Relaxed structures from a DFT study of interstitial Mg in AlF3 (R-3c)

They can include metastable forms and reference structures, such as a clean host or a free molecule. Learned potentials proposed many of the starting structures, and made any amorphous part.

A periodic cell (Al38F114Mg, charge +2), relaxed in r2SCAN:
153
Lattice="0 0 -12.4844 7.326 9.8692 4.1615 12.21 -1.4099 -4.1615" pbc="T T T"
F 12.638 -0.014 -15.625
Al 12.209 1.382 -14.597
F 11.77 2.818 -13.557
F 6.311 0.345 -13.523
F 11.192 0.341 -13.542
F 8.754 1.094 -13.519
F 13.63 1.084 -13.527
F 16.067 5.307 -13.499
Al 4.885 0.026 -12.463
Al 9.761 0.01 -12.496
Al 12.226 4.107 -12.462
F 12.607 5.71 -11.563
F 10.76 -1.071 -11.464
F 8.333 -0.328 -11.451
F 10.203 1.427 -11.464
F 10.79 3.914 -11.452
F 15.631 7.387 -11.453
F 18.079 8.123 -11.464
F 3.456 -0.354 -11.441
F 5.309 1.422 -11.433
F 3.445 3.148 -11.442
F 13.237 3.144 -11.419
F 8.347 3.176 -11.439
F 5.882 3.91 -11.422
F 15.649 3.887 -11.432
Al 12.183 -1.398 -10.435
Al 4.877 2.827 -10.39
Al 9.774 2.815 -10.401
Al 14.684 2.802 -10.372
Al 17.092 7.057 -10.401
Al 12.209 7.048 -10.302
F 2.02 0.003 -9.367
F 6.904 0.004 -9.361
F 11.79 0.002 -9.38
F 3.874 1.749 -9.351
F 8.78 1.74 -9.372
F 13.662 1.738 -9.357
F 6.321 2.491 -9.362
F 11.224 2.489 -9.385
F 4.436 4.233 -9.351
F 9.358 4.226 -9.362
F 14.234 4.229 -9.361
F 11.18 5.967 -9.387
F 16.078 5.991 -9.361
F 8.753 6.704 -9.36
F 13.659 6.7 -9.386
F 11.785 8.48 -9.387
F 16.648 8.477 -9.387
F 6.297 5.958 -9.344
Al 2.429 1.419 -8.336
Al 7.354 1.426 -8.344
Al 12.22 1.407 -8.334
Al 4.881 5.62 -8.293
Al 9.742 5.628 -8.301
Al 14.672 5.622 -8.301
F 3.446 0.33 -7.274
F 8.336 0.34 -7.288
F 13.226 0.315 -7.302
F 1.005 1.072 -7.295
F 5.912 1.087 -7.301
F 10.784 1.083 -7.301
F 2.869 2.81 -7.273
F 7.757 2.82 -7.281
F 12.643 2.813 -7.289
F 5.879 4.549 -7.262
F 10.786 4.579 -7.28
F 15.669 4.557 -7.272
F 8.32 5.298 -7.272
F 13.217 5.304 -7.284
F 10.194 7.046 -7.283
F 15.058 7.05 -7.279
F 5.283 7.051 -7.277
F 8.323 8.79 -7.289
F 13.214 8.794 -7.284
Al 9.789 0.014 -6.274
Al 4.897 0.092 -6.288
Al 7.318 4.221 -6.23
Al 12.216 4.212 -6.249
Al 9.748 8.46 -6.249
Al 14.661 8.473 -6.249
F 6.293 -0.38 -5.197
F 11.198 -0.346 -5.218
F 4.461 1.393 -5.177
F 9.335 1.394 -5.205
F 14.208 1.393 -5.211
F 6.321 3.136 -5.19
F 11.194 3.159 -5.205
F 3.897 3.885 -5.183
F 8.754 3.892 -5.19
F 13.643 3.885 -5.199
F 6.888 5.64 -5.202
F 11.795 5.624 -5.174
F 16.669 5.636 -5.19
F 8.75 7.387 -5.2
F 13.647 7.404 -5.173
F 18.541 7.388 -5.205
F 6.31 8.145 -5.211
F 11.18 8.118 -5.173
F 16.084 8.115 -5.205
Al 9.763 2.805 -4.175
Al 14.65 2.784 -4.183
Al 12.208 7.048 -4.204
Al 7.294 7.066 -4.183
Al 17.105 7.053 -4.174
Al 4.898 2.828 -4.131
F 2.876 -0.026 -3.128
F 7.748 0.023 -3.096
F 5.899 1.742 -3.11
F 10.775 1.745 -3.134
F 3.458 2.459 -3.116
F 8.338 2.491 -3.112
F 13.218 2.477 -3.126
F 5.327 4.227 -3.1
F 10.197 4.23 -3.112
F 15.079 4.202 -3.139
F 8.309 5.986 -3.14
F 5.886 6.717 -3.119
F 15.655 6.717 -3.112
F 7.743 8.459 -3.126
F 17.517 8.46 -3.134
F 13.194 6.016 -3.03
F 10.824 6.711 -3.025
F 12.608 8.416 -3.027
Al 2.432 1.405 -2.078
Al 4.892 5.638 -2.068
Al 9.678 5.605 -2.125
Al 14.722 5.579 -2.126
Al 7.322 1.448 -2.05
F 1.425 0.311 -1.063
F 16.09 8.785 -1.072
F 8.762 9.544 -1.072
F 3.862 1.059 -1.038
F 6.893 2.844 -1.022
F 3.878 4.555 -1.04
F 8.77 4.577 -1.015
F 13.617 4.604 -1.037
F 6.33 5.317 -1.028
F 11.237 5.358 -1.037
F 9.387 7.05 -1.036
F 14.156 7.052 -1.038
F 11.228 8.736 -1.039
Mg 12.206 7.05 -0.776
Al 7.307 4.238 0.031
Al 19.527 8.449 -0.012
Al 9.651 8.504 0.022
Al 14.746 8.535 0.022
F 10.851 7.373 0.92
F 13.168 8.062 0.922
F 5.881 7.386 1.05
F 7.749 5.649 1.053
F 8.312 8.108 1.066
Al 7.292 7.027 2.113
F 6.882 8.445 3.127

A periodic cell (Al16F48Mg, charge +2), relaxed in HSE06:
65
Lattice="-4.884 -8.4593 0 -9.768 0 0 -4.884 -2.8198 -8.323" pbc="T T T"
Al -19.516 -11.259 -8.319
Al -14.681 -11.271 -8.319
Al -17.087 -7.078 -8.32
Al -12.21 -7.049 -8.3
F -14.219 -9.885 -7.274
F -9.329 -9.865 -7.295
F -16.089 -8.138 -7.297
F -11.188 -8.124 -7.317
F -13.653 -7.4 -7.32
F -8.753 -7.372 -7.278
F -6.879 -5.656 -7.267
F -11.792 -5.628 -7.316
F -13.662 -3.894 -7.276
F -8.785 -3.905 -7.269
F -11.214 -3.148 -7.298
F -6.316 -3.13 -7.268
Al -7.327 -4.229 -6.36
Al -14.67 -8.463 -6.271
Al -9.756 -8.473 -6.271
Al -12.205 -4.212 -6.271
F -15.658 -9.513 -5.203
F -10.798 -9.536 -5.219
F -13.231 -8.771 -5.222
F -8.351 -8.803 -5.205
F -10.207 -7.07 -5.223
F -15.069 -7.026 -5.222
F -13.192 -5.302 -5.221
F -10.763 -4.582 -5.22
F -12.62 -2.829 -5.207
F -8.291 -5.243 -5.104
F -5.966 -4.556 -5.101
F -7.723 -2.885 -5.104
Al -17.094 -9.869 -4.193
Al -12.221 -9.75 -4.189
Al -14.544 -5.691 -4.188
Al -9.867 -5.707 -4.189
Mg -7.326 -4.233 -3.473
F -6.916 -8.454 -3.133
F -11.761 -8.448 -3.107
F -13.644 -6.742 -3.109
F -8.749 -6.671 -3.13
F -11.226 -5.963 -3.109
F -6.348 -5.924 -3.136
F -9.279 -4.23 -3.135
F -4.501 -4.243 -3.127
F -11.189 -2.476 -3.135
F -6.353 -2.54 -3.135
F -8.731 -1.776 -3.13
F -3.877 -1.764 -3.137
Al -7.346 -7.129 -2.043
Al -12.21 -7.05 -2.041
Al -9.828 -2.761 -2.043
Al -4.805 -2.797 -2.043
F -5.894 -7.384 -1.051
F -7.725 -5.606 -1.127
F -10.774 -3.892 -1.051
F -5.929 -3.885 -1.121
F -8.32 -3.191 -1.124
F -5.309 -1.409 -1.053
F -13.209 -8.138 -1.04
F -8.347 -8.144 -1.02
F -10.767 -7.369 -1.04
F -12.655 -5.639 -1.042
F -3.423 -3.154 -1.021
F -10.209 -1.387 -1.021

A periodic cell (Al16F48Mg, charge +1, net moment 1 μB), relaxed in HSE06:
65
Lattice="-4.884 -8.4593 0 -9.768 0 0 -4.884 -2.8198 -8.323" pbc="T T T"
F -9.378 -9.872 -7.375
F -13.638 -7.446 -7.379
F -8.729 -3.886 -7.374
F -14.233 -9.902 -7.329
F -11.21 -8.127 -7.331
F -11.807 -5.671 -7.316
F -13.645 -3.886 -7.314
F -11.18 -3.187 -7.318
F -6.3 -3.173 -7.332
F -16.134 -8.1 -7.125
F -8.7 -7.379 -7.126
F -6.909 -5.72 -7.125
Al -9.876 -8.555 -6.282
Al -14.527 -8.532 -6.28
Al -12.208 -4.247 -6.303
Al -7.337 -4.113 -6.281
Al -7.326 -7.066 -5.881
F -8.325 -8.902 -5.318
F -15 -7.014 -5.318
F -8.412 -5.283 -5.317
F -10.802 -4.632 -5.25
F -10.787 -9.629 -5.242
F -15.605 -9.509 -5.184
F -13.141 -8.786 -5.242
F -10.183 -7.132 -5.186
F -13.242 -5.268 -5.245
F -5.949 -4.556 -5.187
F -12.574 -2.838 -5.249
F -7.812 -2.786 -5.242
Al -9.838 -5.651 -4.156
Al -14.609 -5.599 -4.156
Al -12.178 -1.492 -4.156
Al -7.324 -1.428 -4.155
F -13.637 -6.793 -3.253
F -9.293 -4.212 -3.254
F -3.93 -1.74 -3.256
F -11.73 -8.488 -3.168
F -6.944 -8.502 -3.16
F -8.758 -6.679 -3.159
F -6.274 -6.019 -3.162
F -6.35 -2.541 -3.169
F -8.776 -1.716 -3.17
F -11.235 -5.985 -3.134
F -4.434 -4.222 -3.131
F -11.19 -2.534 -3.133
Al -12.248 -7.115 -2.136
Al -7.324 -7.067 -2.124
Al -9.706 -2.848 -2.135
Al -4.904 -2.779 -2.135
F -13.224 -8.244 -1.135
F -8.368 -8.106 -1.102
F -5.899 -7.451 -1.105
F -10.818 -7.362 -1.054
F -12.815 -5.799 -1.147
F -7.703 -5.641 -1.105
F -10.56 -3.998 -1.147
F -5.834 -3.889 -1.051
F -8.24 -3.132 -1.136
F -3.481 -2.944 -1.145
F -10.201 -1.485 -1.054
F -5.391 -1.365 -1.137
Mg -12.208 -4.247 -0.366
Al -9.797 -8.474 -0.084
Al -7.308 -4.222 -0.085
Al -9.752 -0.044 -0.085

A periodic cell (Al16F48Mg), relaxed in HSE06:
65
Lattice="-4.884 -8.4593 0 -9.768 0 0 -4.884 -2.8198 -8.323" pbc="T T T"
F -9.39 -9.884 -7.403
F -13.62 -7.451 -7.407
F -8.732 -3.872 -7.403
F -14.205 -9.919 -7.332
F -11.233 -8.141 -7.338
F -11.8 -5.667 -7.329
F -13.644 -3.893 -7.328
F -11.185 -3.184 -7.332
F -6.301 -3.143 -7.337
F -16.049 -8.147 -7.2
F -8.773 -7.43 -7.191
F -6.915 -5.631 -7.19
Al -14.547 -8.525 -6.306
Al -9.862 -8.543 -6.307
Al -12.208 -4.247 -6.313
Al -7.333 -4.131 -6.307
Al -7.332 -7.063 -5.603
F -10.813 -9.601 -5.262
F -8.433 -9.058 -5.305
F -13.154 -8.819 -5.26
F -14.814 -7.026 -5.312
F -8.492 -5.115 -5.305
F -7.776 -2.779 -5.262
F -15.613 -9.526 -5.189
F -10.194 -7.116 -5.192
F -13.217 -5.25 -5.238
F -10.829 -4.619 -5.244
F -5.931 -4.554 -5.192
F -12.571 -2.867 -5.243
Al -14.6 -5.613 -4.177
Al -9.832 -5.636 -4.176
Al -12.193 -1.493 -4.176
Al -7.325 -1.428 -4.173
F -11.75 -8.485 -3.168
F -13.626 -6.773 -3.219
F -9.319 -4.214 -3.218
F -6.338 -2.527 -3.171
F -3.916 -1.762 -3.22
F -8.77 -1.734 -3.171
F -6.948 -8.534 -3.125
F -8.784 -6.659 -3.126
F -11.228 -5.986 -3.148
F -6.244 -6.008 -3.13
F -4.438 -4.229 -3.145
F -11.193 -2.529 -3.146
Al -12.236 -7.093 -2.129
Al -7.323 -7.066 -2.141
Al -9.73 -2.847 -2.128
Al -4.89 -2.8 -2.128
F -13.219 -8.23 -1.131
F -8.365 -8.103 -1.114
F -10.803 -7.375 -1.069
F -5.901 -7.448 -1.117
F -12.768 -5.776 -1.141
F -7.701 -5.642 -1.119
F -10.603 -3.963 -1.136
F -5.854 -3.895 -1.067
F -8.251 -3.13 -1.133
F -3.487 -3 -1.135
F -10.198 -1.462 -1.071
F -5.383 -1.376 -1.134
Mg -12.206 -4.25 -0.222
Al -9.786 -8.471 -0.087
Al -7.311 -4.231 -0.088
Al -9.76 -0.037 -0.087

A periodic cell (Al16F48Mg, charge +2), relaxed in DD-RSH-CAM:
65
Lattice="-4.884 -8.4593 0 -9.768 0 0 -4.884 -2.8198 -8.323" pbc="T T T"
Al -12.21 -7.049 -8.296
F -14.355 -9.884 -7.274
F -9.467 -9.864 -7.298
F -16.02 -8.02 -7.299
F -11.129 -8.012 -7.303
F -13.585 -7.508 -7.307
F -8.686 -7.49 -7.277
F -7.004 -5.655 -7.273
F -11.921 -5.633 -7.301
F -13.593 -3.777 -7.276
F -8.721 -3.798 -7.276
F -11.146 -3.268 -7.301
F -6.256 -3.239 -7.276
Al -7.327 -4.229 -6.358
Al -14.672 -8.464 -6.267
Al -9.755 -8.474 -6.267
Al -12.205 -4.21 -6.267
F -15.727 -9.396 -5.198
F -10.856 -9.437 -5.211
F -13.298 -8.896 -5.214
F -8.417 -8.92 -5.2
F -10.065 -7.067 -5.216
F -14.955 -7.025 -5.215
F -13.266 -5.18 -5.212
F -10.819 -4.682 -5.212
F -12.485 -2.826 -5.202
F -8.329 -5.156 -5.102
F -6.023 -4.633 -5.1
F -7.629 -2.896 -5.103
Al -17.095 -9.869 -4.186
Al -12.227 -9.776 -4.185
Al -14.562 -5.673 -4.185
Al -9.843 -5.7 -4.186
Mg -7.326 -4.231 -3.481
F -6.338 -5.957 -3.151
F -11.884 -8.461 -3.107
F -7.041 -8.444 -3.132
F -13.594 -6.629 -3.11
F -8.688 -6.562 -3.127
F -11.153 -6.063 -3.11
F -9.315 -4.223 -3.149
F -4.626 -4.245 -3.123
F -6.328 -2.514 -3.148
F -11.119 -2.373 -3.134
F -8.668 -1.883 -3.127
F -3.824 -1.876 -3.137
Al -7.35 -7.108 -2.047
Al -12.21 -7.05 -2.049
Al -9.807 -2.769 -2.047
Al -4.821 -2.811 -2.046
F -5.949 -7.487 -1.064
F -7.615 -5.603 -1.117
F -10.835 -3.792 -1.063
F -5.987 -3.79 -1.11
F -8.373 -3.288 -1.114
F -5.192 -1.406 -1.067
F -13.274 -8.024 -1.047
F -8.409 -8.023 -1.022
F -10.833 -7.482 -1.048
F -12.523 -5.639 -1.05
F -3.496 -3.267 -1.024
F -10.073 -1.393 -1.024
Al -9.798 -8.45 -0.001
Al -14.63 -8.438 -0.001
Al -12.203 -4.259 -0.001

A periodic cell (Al16F48Mg, charge +1, net moment 1 μB), relaxed in DD-RSH-CAM:
65
Lattice="-4.884 -8.4593 0 -9.768 0 0 -4.884 -2.8198 -8.323" pbc="T T T"
F -9.491 -9.853 -7.386
F -13.598 -7.55 -7.387
F -8.655 -3.799 -7.385
F -14.367 -9.912 -7.304
F -11.152 -8.007 -7.305
F -11.961 -5.67 -7.317
F -13.565 -3.752 -7.318
F -11.104 -3.322 -7.322
F -6.227 -3.283 -7.309
F -16.096 -8.031 -7.109
F -8.659 -7.448 -7.111
F -6.988 -5.722 -7.111
Al -9.877 -8.553 -6.27
Al -14.53 -8.534 -6.269
Al -12.208 -4.247 -6.298
Al -7.335 -4.114 -6.27
Al -7.326 -7.067 -5.942
F -8.366 -8.983 -5.335
F -14.908 -7.01 -5.335
F -8.461 -5.207 -5.333
F -13.321 -5.146 -5.25
F -10.869 -4.762 -5.255
F -12.428 -2.829 -5.255
F -10.834 -9.541 -5.232
F -15.656 -9.394 -5.163
F -13.193 -8.87 -5.234
F -10.058 -7.146 -5.164
F -6.025 -4.659 -5.166
F -7.71 -2.789 -5.234
Al -9.822 -5.653 -4.163
Al -14.619 -5.612 -4.164
Al -12.184 -1.477 -4.163
Al -7.324 -1.427 -4.155
F -13.559 -6.7 -3.28
F -9.41 -4.19 -3.282
F -3.89 -1.854 -3.283
F -11.828 -8.493 -3.165
F -8.687 -6.558 -3.15
F -6.203 -6.143 -3.153
F -6.308 -2.455 -3.165
F -8.723 -1.794 -3.167
F -7.087 -8.502 -3.15
F -11.151 -6.09 -3.124
F -4.567 -4.245 -3.12
F -11.142 -2.408 -3.122
Al -12.24 -7.114 -2.143
Al -7.324 -7.067 -2.118
Al -9.709 -2.841 -2.144
Al -4.907 -2.786 -2.144
F -13.297 -8.138 -1.155
F -12.71 -5.787 -1.166
F -10.623 -3.91 -1.166
F -8.292 -3.246 -1.158
F -3.523 -3.042 -1.167
F -5.263 -1.355 -1.159
F -8.433 -7.987 -1.09
F -5.97 -7.567 -1.094
F -7.565 -5.643 -1.094
F -10.884 -7.47 -1.041
F -5.893 -3.778 -1.038
F -10.077 -1.489 -1.041
Mg -12.208 -4.247 -0.362
Al -9.793 -8.477 -0.079
Al -7.311 -4.223 -0.079
Al -9.752 -0.041 -0.079

A periodic cell (Al16F48Mg), relaxed in DD-RSH-CAM:
65
Lattice="-4.884 -8.4593 0 -9.768 0 0 -4.884 -2.8198 -8.323" pbc="T T T"
F -9.522 -9.862 -7.418
F -13.573 -7.575 -7.42
F -8.647 -3.767 -7.418
F -14.366 -9.916 -7.309
F -11.154 -8.005 -7.311
F -11.974 -5.668 -7.33
F -13.557 -3.743 -7.331
F -11.099 -3.334 -7.335
F -6.224 -3.281 -7.313
F -16.021 -8.012 -7.159
F -8.68 -7.522 -7.159
F -7.041 -5.666 -7.158
Al -14.548 -8.516 -6.285
Al -9.852 -8.546 -6.285
Al -12.208 -4.247 -6.305
Al -7.341 -4.138 -6.285
Al -7.324 -7.066 -5.735
F -10.866 -9.511 -5.257
F -8.476 -9.159 -5.322
F -13.205 -8.911 -5.256
F -14.703 -7.015 -5.325
F -8.558 -5.025 -5.321
F -12.387 -2.852 -5.251
F -7.671 -2.778 -5.257
F -15.653 -9.416 -5.172
F -10.08 -7.137 -5.173
F -13.321 -5.098 -5.244
F -10.909 -4.785 -5.249
F -6.007 -4.645 -5.174
Al -14.622 -5.626 -4.182
Al -9.807 -5.649 -4.182
Al -12.195 -1.466 -4.183
Al -7.324 -1.427 -4.171
F -13.537 -6.662 -3.252
F -9.454 -4.19 -3.253
F -3.867 -1.893 -3.254
F -11.847 -8.49 -3.167
F -6.296 -2.439 -3.168
F -8.715 -1.812 -3.168
F -7.101 -8.539 -3.103
F -8.712 -6.527 -3.104
F -11.137 -6.097 -3.131
F -6.163 -6.138 -3.106
F -4.58 -4.253 -3.127
F -11.142 -2.393 -3.13
Al -12.229 -7.095 -2.141
Al -7.324 -7.067 -2.141
Al -9.731 -2.841 -2.142
Al -4.896 -2.805 -2.141
F -13.301 -8.12 -1.157
F -12.663 -5.77 -1.157
F -10.662 -3.879 -1.157
F -8.308 -3.259 -1.159
F -3.532 -3.091 -1.157
F -5.245 -1.361 -1.162
F -8.437 -7.97 -1.097
F -5.982 -7.579 -1.101
F -7.549 -5.648 -1.102
F -10.881 -7.484 -1.047
F -5.907 -3.774 -1.045
F -10.066 -1.479 -1.047
Mg -12.209 -4.247 -0.252
Al -9.784 -8.472 -0.083
Al -7.311 -4.234 -0.083
Al -9.761 -0.035 -0.083

A periodic cell (Al16F48Mg, charge +2), relaxed in r2SCAN:
65
Lattice="-4.884 -8.4593 0 -9.768 0 0 -4.884 -2.8198 -8.323" pbc="T T T"
Al -19.515 -11.258 -8.32
Al -14.683 -11.27 -8.321
Al -17.087 -7.079 -8.32
Al -12.21 -7.048 -8.3
F -14.206 -9.883 -7.278
F -9.321 -9.867 -7.294
F -16.094 -8.145 -7.296
F -11.198 -8.137 -7.312
F -13.656 -7.383 -7.31
F -8.76 -7.363 -7.279
F -6.868 -5.658 -7.272
F -11.776 -5.627 -7.313
F -13.667 -3.903 -7.276
F -8.793 -3.914 -7.275
F -11.217 -3.136 -7.293
F -6.324 -3.119 -7.277
Al -7.328 -4.229 -6.368
Al -14.671 -8.462 -6.272
Al -9.757 -8.475 -6.272
Al -12.204 -4.211 -6.271
F -15.653 -9.521 -5.205
F -10.79 -9.546 -5.215
F -13.226 -8.762 -5.227
F -8.349 -8.794 -5.204
F -10.221 -7.073 -5.229
F -15.083 -7.028 -5.219
F -13.184 -5.314 -5.228
F -10.756 -4.571 -5.219
F -12.631 -2.832 -5.203
F -8.29 -5.252 -5.11
F -5.961 -4.552 -5.106
F -7.73 -2.884 -5.107
Al -17.094 -9.869 -4.191
Al -12.22 -9.748 -4.187
Al -14.541 -5.692 -4.188
Al -9.87 -5.709 -4.189
Mg -7.327 -4.231 -3.49
F -6.906 -8.452 -3.135
F -11.752 -8.443 -3.107
F -13.645 -6.752 -3.11
F -8.757 -6.683 -3.129
F -11.238 -5.958 -3.114
F -6.352 -5.913 -3.132
F -9.27 -4.232 -3.133
F -4.485 -4.241 -3.128
F -11.194 -2.483 -3.135
F -6.356 -2.547 -3.132
F -8.739 -1.763 -3.131
F -3.877 -1.753 -3.13
Al -7.347 -7.128 -2.041
Al -12.211 -7.05 -2.041
Al -9.826 -2.763 -2.042
Al -4.805 -2.798 -2.039
F -5.889 -7.375 -1.051
F -7.742 -5.613 -1.115
F -5.915 -3.895 -1.108
F -8.317 -3.177 -1.115
F -5.323 -1.41 -1.052
F -8.343 -8.16 -1.022
F -13.205 -8.147 -1.04
F -10.762 -7.361 -1.042
F -12.662 -5.637 -1.044
F -10.768 -3.902 -1.05
F -3.414 -3.141 -1.017
F -10.221 -1.386 -1.019

A periodic cell (Al16F48Mg), relaxed in r2SCAN:
65
Lattice="-4.884 -8.4593 0 -9.768 0 0 -4.884 -2.8198 -8.323" pbc="T T T"
F -9.391 -9.874 -7.422
F -13.625 -7.453 -7.415
F -8.724 -3.878 -7.421
F -14.214 -9.915 -7.329
F -11.23 -8.139 -7.33
F -11.81 -5.667 -7.33
F -13.639 -3.882 -7.329
F -11.179 -3.191 -7.331
F -6.305 -3.15 -7.337
F -16.075 -8.127 -7.173
F -8.752 -7.416 -7.173
F -6.913 -5.659 -7.17
Al -9.864 -8.555 -6.296
Al -14.534 -8.523 -6.294
Al -12.208 -4.246 -6.309
Al -7.343 -4.124 -6.297
Al -7.324 -7.067 -5.702
F -10.805 -9.634 -5.258
F -8.427 -9.082 -5.329
F -13.127 -8.8 -5.26
F -14.797 -7.012 -5.329
F -8.514 -5.104 -5.324
F -7.804 -2.766 -5.262
F -15.586 -9.531 -5.178
F -10.21 -7.139 -5.18
F -13.23 -5.233 -5.238
F -10.838 -4.638 -5.243
F -5.942 -4.53 -5.181
F -12.552 -2.866 -5.238
Al -14.611 -5.611 -4.177
Al -9.826 -5.646 -4.178
Al -12.188 -1.482 -4.176
Al -7.323 -1.428 -4.166
F -11.728 -8.488 -3.161
F -13.618 -6.78 -3.235
F -9.313 -4.201 -3.235
F -6.351 -2.543 -3.162
F -3.925 -1.757 -3.229
F -8.777 -1.711 -3.163
F -6.941 -8.549 -3.102
F -8.799 -6.652 -3.103
F -11.232 -5.979 -3.142
F -6.229 -5.998 -3.104
F -4.43 -4.232 -3.133
F -11.201 -2.532 -3.133
Al -7.324 -7.066 -2.151
Al -12.24 -7.094 -2.132
Al -9.728 -2.851 -2.131
Al -4.889 -2.797 -2.13
F -13.225 -8.241 -1.145
F -8.374 -8.099 -1.117
F -5.906 -7.458 -1.116
F -10.817 -7.363 -1.054
F -12.798 -5.776 -1.14
F -7.693 -5.642 -1.116
F -10.591 -3.992 -1.137
F -5.836 -3.893 -1.052
F -8.242 -3.132 -1.144
F -3.469 -2.973 -1.137
F -10.205 -1.484 -1.053
F -5.391 -1.369 -1.146
Mg -12.209 -4.248 -0.252
Al -9.788 -8.47 -0.089
Al -7.307 -4.232 -0.088
Al -9.762 -0.04 -0.09

A periodic cell (Al16F48Mg, charge +1, atomic moments summing to 0.5 μB), relaxed in r2SCAN:
65
Lattice="-4.884 -8.4593 0 -9.768 0 0 -4.884 -2.8198 -8.323" pbc="T T T"
Al -19.407 -11.207 -8.281
Al -14.761 -11.181 -8.28
Al -17.107 -7.169 -8.283
Al -12.209 -7.031 -8.262
F -6.907 -5.557 -7.441
F -8.698 -3.905 -7.441
F -6.37 -3.177 -7.441
F -14.249 -9.863 -7.189
F -9.337 -9.836 -7.23
F -16.072 -8.115 -7.23
F -11.188 -8.104 -7.247
F -13.65 -7.38 -7.248
F -8.742 -7.387 -7.199
F -11.792 -5.609 -7.249
F -13.639 -3.847 -7.186
F -11.212 -3.14 -7.222
Al -14.636 -8.414 -6.156
Al -9.798 -8.444 -6.158
Al -12.19 -4.239 -6.156
Mg -7.323 -4.211 -5.884
F -10.811 -9.564 -5.183
F -15.099 -6.973 -5.186
F -10.712 -4.559 -5.187
F -15.661 -9.479 -5.138
F -8.362 -8.801 -5.14
F -13.219 -8.667 -5.107
F -10.283 -7.09 -5.107
F -8.354 -5.519 -5.098
F -13.122 -5.34 -5.11
F -5.673 -4.448 -5.098
F -12.599 -2.819 -5.137
F -7.942 -2.663 -5.102
Al -7.324 -9.852 -4.118
Al -12.248 -9.806 -4.108
Al -9.786 -5.679 -4.108
Al -14.591 -5.611 -4.108
F -11.723 -8.434 -3.075
F -6.93 -8.416 -3.084
F -13.664 -6.751 -3.075
F -11.239 -5.91 -3.076
F -6.305 -5.912 -3.1
F -9.306 -4.24 -3.109
F -11.164 -2.456 -3.084
F -6.36 -2.484 -3.108
F -3.884 -1.773 -3.09
F -8.818 -6.727 -2.987
F -4.398 -4.248 -2.99
F -8.764 -1.66 -2.999
Al -12.208 -7.032 -2.089
Al -7.293 -6.967 -2.085
Al -9.726 -2.86 -2.086
Al -4.956 -2.809 -2.087
F -5.834 -7.404 -1.054
F -5.306 -1.328 -1.053
F -13.132 -8.142 -0.999
F -10.785 -7.281 -1
F -12.705 -5.675 -1.003
F -7.707 -5.621 -0.992
F -10.825 -3.91 -1.049
F -5.915 -3.842 -0.996
F -8.35 -3.176 -0.997
F -8.325 -8.019 -0.924
F -3.529 -3.173 -0.924
F -10.117 -1.446 -0.919
Al -2.442 -1.393 -0.373
